Nb4P4Se3S (C2)

This crystal was built from NbPSe (Immm) by replacing 25% of the Se by S in an ordered pattern.

Structure relaxed by PBEsol in a DFT program. Also run on that structure: r2SCAN. Relaxed separately: the machine-learned potential PET-MAD-S 1.6.

Computing times, on virtual CPUs of a shared Intel Xeon (Granite Rapids) server
Method | k-points | One run
PBEsol | 6×6×6 | 4.7 min on 1 CPU
r2SCAN | 6×6×6 | 5.1 min on 1 CPU
PET-MAD-S 1.6 | n/a | under 1 s on 1 CPU
One run is the wall time to compute the 12-atom cell from scratch, at fixed geometry with those k-points, plus any analysis of its bands, orbitals and charges, which differs between methods.

The density of states is a broadened average over interpolated bands, and can be 20% or more from the value at the Fermi level itself. The formation energy's elemental references include orthorhombic P and the S8 molecule. The k-mesh alone can make changes of about 3% in the density of states, so its trend here is hardly resolved.

The crystal is monoclinic (C2). Its primitive cell in POSCAR format:
Nb4P4Se3S
1.0
4.7826 0 3.429
-4.7814 0 3.4273
2.3913 -6.1259 1.7145
P S Se Nb
4 1 3 4
Direct
0.1319 0.3655 0.9978
0.6314 0.8711 0.0021
0.8703 0.6345 0.9978
0.3665 0.1289 0.0021
0.7137 0.5 0.5726
0.2114 0 0.5771
0.7878 0 0.4245
0.2884 0.5 0.4232
0.1264 0.746 0.237
0.6366 0.254 0.237
0.3743 0.7432 0.7643
0.8614 0.2568 0.7643

Method | Formation energy (eV/atom) | Volume per atom (Å³) | Bulk modulus (GPa) | Density of states within 0.4 eV of E_F (states/eV per atom)
PBEsol | −0.848 | 16.74 | n/a | 0.50
PET-MAD-S 1.6 | −0.863 | 17.11 | 122 | n/a
r2SCAN | n/a | n/a | n/a | 0.45

It has no band gap in PBEsol, and the states at the Fermi level are mainly Nb d.

At 0 K, PET-MAD-S 1.6 finds no imaginary vibration at the zone centre. Its PBEsol energy of mixing from NbPSe and NbPS in the Immm structure is +7 meV/atom.